Crystal record: Sr2TiPtO6 (I4/m)

The starting structure is a calculated one, made by putting other elements into a structure from the Materials Project or the Crystallography Open Database and relaxing it with the learned potential PET-OMat.

Structure relaxed by HSE06 in our DFT code. Also run on that structure: RPA@r2SCAN (VASP). Relaxed separately: r2SCAN (our DFT code).

Computing times, on virtual CPUs of a shared AMD EPYC server
Method | k-points | One run
HSE06 (our DFT code) | 7×7×7 | 55 s on 6 CPUs
r2SCAN (our DFT code) | 7×7×7 | 74 s on 1 CPU
SCAN+rVV10 (VASP) | 7×7×7 | not given
LAK (VASP) | 7×7×7 | not given
r2SCAN0 (our DFT code) | 3×3×3 | 40 s on 1 CPU
G0W0@PBEsol (VASP) | 4×4×4 | not given
evGW0@r2SCAN (VASP) | 4×4×4 | not given
RPA@r2SCAN (VASP) | n/a | not given
One run is the wall time to compute the 10-atom cell from scratch, at fixed geometry with those k-points, plus any analysis of its bands, orbitals and charges, which differs between methods. Semilocal runs correct the energies, forces and stresses of r2SCAN0 (our DFT code) for a coarse k-mesh, and a single run's time leaves them out. The RPA's time for a cell covers about twenty starts of its program, on the primitive cell and several k-meshes, which count as one run.

Spin-orbit coupling is left out of the properties listed below, though the crystal holds Pt. The RPA's numerical error is about 5 meV per atom in a crystal with a clear gap and 15 in one without, or at times three times that, so it doesn't resolve smaller differences.

data_Sr2TiPtO6
_symmetry_space_group_name_H-M 'I4/m'
_symmetry_Int_Tables_number 87
_cell_length_a 5.512
_cell_length_b 5.512
_cell_length_c 7.871
_cell_angle_alpha 90
_cell_angle_beta 90
_cell_angle_gamma 90
loop_
_atom_site_label
_atom_site_fract_x
_atom_site_fract_y
_atom_site_fract_z
O1 0 0 0.2531
O2 0.2214 0.2854 0
Ti1 0 0 0.5
Sr1 0 0.5 0.25
Pt1 0 0 0

Property | Method and value
Band gap (eV) | HSE06 gives 2.64, r2SCAN gives 1.36
Formation energy (eV/atom) | HSE06 gives −2.423, r2SCAN gives −2.595, RPA@r2SCAN gives −2.542
Volume per atom (Å³) | HSE06 gives 11.96, r2SCAN gives 12.09

In HSE06 the gap is nearly direct. The self-consistent evGW0@r2SCAN in the program VASP gives a band gap of 3.08 eV. r2SCAN0 typically makes a semiconductor's gap 0.7 eV too wide. The hybrid r2SCAN0 in our DFT code disagrees on the band gap, giving 3.72 eV.

At 0 K, HSE06 finds it unstable, with imaginary vibration at the zone centre (down to 28i cm⁻¹).